Relaxed structures: Sr2SnO2S2

In Sr2SnO2S2, one S atom in 8 was replaced by Se or Br. All runs used one cell of 28 atoms, in which the atoms and the lattice relaxed.

Sr2SnO2S2 (C2/m), relaxed in r2SCAN:
{"group": "C2/m", "cell": {"a": 12.137, "b": 3.83, "c": 7.024, "beta": 121.19}, "sites": [["O", "4i", 0.1811, 0, 0.075], ["S", "4i", 0.0545, 0.5, 0.2996], ["Sn", "2a", 0, 0, 0], ["Sr", "4i", 0.1881, 0, 0.728]]}

Se substituting for S in Sr2SnO2S2 (C2/m), 1 in 8, relaxed in r2SCAN:
28
Lattice="0 7.6925 0 3.6227 3.8462 -6.0611 -8.5215 3.8462 -5.9974" pbc="T T T"
S -5.319 9.614 -10.255
S -5.319 13.463 -10.255
Se -1.985 11.539 -7.898
S -2.029 7.692 -7.822
Sr 0.82 5.779 -7.673
Sr -5.244 7.692 -7.66
Sr 0.82 9.606 -7.673
Sr -5.258 11.539 -7.655
O -4.377 5.772 -6.47
O 1.697 7.692 -6.494
O -4.377 9.613 -6.47
O 1.683 11.539 -6.503
Sn 3.61 11.539 -6.068
Sn -2.451 5.803 -6
Sn -8.518 7.692 -6
Sn -2.451 9.581 -6
O -6.604 3.846 -5.573
O -0.518 5.78 -5.566
O -6.59 7.692 -5.57
O -0.518 9.605 -5.566
Sr 0.341 3.846 -4.404
Sr -5.73 5.756 -4.402
Sr 0.37 7.692 -4.392
Sr -5.73 9.629 -4.402
S -2.878 3.846 -4.214
S -2.858 7.692 -4.217
S 0.415 1.923 -1.808
S 0.415 5.77 -1.808

Se substituting for S in Sr2SnO2S2 (C2/m), 1 in 8, relaxed in PBEsol:
28
Lattice="0 7.6343 0 3.5859 3.8171 -6.0002 -8.4901 3.8171 -5.9701" pbc="T T T"
S -5.327 9.541 -10.172
S -5.327 13.362 -10.172
S -2.026 7.634 -7.773
Se -1.978 11.451 -7.845
Sr 0.793 5.736 -7.608
Sr -5.235 7.634 -7.614
Sr 0.793 9.533 -7.608
Sr -5.25 11.451 -7.611
O 1.638 11.451 -6.452
O -4.387 5.726 -6.44
O 1.653 7.634 -6.442
O -4.387 9.542 -6.44
Sn -2.454 5.759 -5.956
Sn -8.486 7.634 -5.972
Sn -2.454 9.51 -5.956
Sn 3.573 11.451 -6.008
O -6.566 3.817 -5.538
O -0.514 5.737 -5.509
O -6.55 7.634 -5.534
O -0.514 9.532 -5.509
Sr 0.328 3.817 -4.362
Sr -5.709 5.712 -4.379
Sr -5.709 9.557 -4.379
Sr 0.357 7.634 -4.349
S -2.886 3.817 -4.176
S -2.873 7.634 -4.176
S 0.418 1.909 -1.803
S 0.418 5.726 -1.803

Se substituting for S in Sr2SnO2S2 (C2/m), 1 in 8, relaxed in r2SCAN+D3(BJ):
28
Lattice="0 7.6539 0 3.6052 3.8269 -6.0247 -8.4777 3.8269 -5.9599" pbc="T T T"
S -5.293 9.565 -10.184
S -5.293 13.396 -10.184
Se -1.974 11.481 -7.854
S -2.015 7.654 -7.784
Sr 0.811 5.75 -7.638
Sr -5.224 7.654 -7.624
Sr 0.811 9.557 -7.638
Sr -5.237 11.481 -7.62
O 1.685 7.654 -6.458
O 1.67 11.481 -6.468
O -4.359 5.743 -6.435
O -4.359 9.565 -6.435
Sn -2.438 5.774 -5.963
Sn -8.474 7.654 -5.961
Sn -2.438 9.534 -5.963
Sn 3.592 11.481 -6.032
O -6.566 3.827 -5.536
O -0.51 5.751 -5.528
O -6.551 7.654 -5.531
O -0.51 9.556 -5.528
Sr 0.348 3.827 -4.366
Sr -5.693 5.726 -4.364
Sr 0.375 7.654 -4.354
Sr -5.693 9.582 -4.364
S -2.866 3.827 -4.18
S -2.847 7.654 -4.182
S 0.416 1.914 -1.805
S 0.416 5.74 -1.805

Br substituting for S in Sr2SnO2S2 (C2/m), 1 in 8, relaxed in r2SCAN:
28
Lattice="0 7.7554 0 3.6505 3.8777 -6.1001 -8.5515 3.8777 -6.0145" pbc="T T T"
S -5.305 9.697 -10.314
S -5.305 13.57 -10.314
Br -1.987 11.633 -8.065
S -2.001 7.755 -7.87
Sr 0.853 5.857 -7.679
Sr -5.225 7.755 -7.703
Sr 0.853 9.654 -7.679
Sr -5.31 11.633 -7.691
O -4.408 5.793 -6.533
O 1.747 7.755 -6.52
O -4.408 9.718 -6.533
O 1.688 11.633 -6.546
Sn 3.617 11.633 -6.122
Sn -8.521 7.755 -6.022
Sn -2.478 5.944 -5.906
Sn -2.478 9.567 -5.906
O -6.65 3.878 -5.62
O -0.474 5.82 -5.605
O -6.59 7.755 -5.591
O -0.474 9.691 -5.605
Sr -5.762 5.771 -4.471
Sr -5.762 9.74 -4.471
Sr 0.341 3.878 -4.433
Sr 0.417 7.755 -4.428
S -2.905 3.878 -4.219
S -2.906 7.755 -4.122
S 0.41 1.938 -1.819
S 0.41 5.818 -1.819

Br substituting for S in Sr2SnO2S2 (C2/m), 1 in 8, relaxed in PBEsol:
28
Lattice="0 7.7159 0 3.6013 3.8579 -6.0305 -8.5068 3.8579 -5.9882" pbc="T T T"
S -5.31 9.648 -10.228
S -5.31 13.499 -10.228
Br -1.979 11.574 -7.979
S -1.989 7.716 -7.792
Sr -5.215 7.716 -7.656
Sr 0.822 5.827 -7.605
Sr 0.822 9.605 -7.605
Sr -5.303 11.574 -7.645
O -4.402 5.763 -6.515
O 1.687 7.716 -6.463
O -4.402 9.669 -6.515
O 1.625 11.574 -6.491
Sn 3.567 11.574 -6.051
Sn -8.473 7.716 -5.996
Sn -2.482 5.914 -5.86
Sn -2.482 9.518 -5.86
O -6.593 3.858 -5.578
O -6.53 7.716 -5.551
O -0.484 5.791 -5.534
O -0.484 9.641 -5.534
Sr 0.326 3.858 -4.386
Sr -5.73 5.744 -4.449
Sr 0.402 7.716 -4.38
Sr -5.73 9.687 -4.449
S -2.924 3.858 -4.198
S -2.934 7.716 -4.089
S 0.413 1.928 -1.811
S 0.413 5.787 -1.811

Br substituting for S in Sr2SnO2S2 (C2/m), 1 in 8, relaxed in r2SCAN+D3(BJ):
28
Lattice="0 7.7123 0 3.6354 3.8561 -6.0649 -8.5115 3.8561 -5.9771" pbc="T T T"
S -5.28 9.642 -10.243
S -5.28 13.495 -10.243
Br -1.978 11.568 -8.011
S -1.985 7.712 -7.835
Sr -5.205 7.712 -7.666
Sr -5.293 11.568 -7.657
Sr 0.844 5.825 -7.644
Sr 0.844 9.599 -7.644
O -4.391 5.759 -6.497
O 1.738 7.712 -6.483
O -4.391 9.666 -6.497
O 1.678 11.568 -6.512
Sn 3.601 11.568 -6.086
Sn -8.48 7.712 -5.984
Sn -2.465 5.908 -5.874
Sn -2.465 9.516 -5.874
O -6.616 3.856 -5.583
O -0.466 5.787 -5.569
O -6.554 7.712 -5.551
O -0.466 9.637 -5.569
Sr 0.347 3.856 -4.396
Sr -5.726 5.737 -4.433
Sr 0.42 7.712 -4.391
Sr -5.726 9.688 -4.433
S -2.894 3.856 -4.186
S -2.898 7.712 -4.09
S 0.411 1.928 -1.817
S 0.411 5.784 -1.817
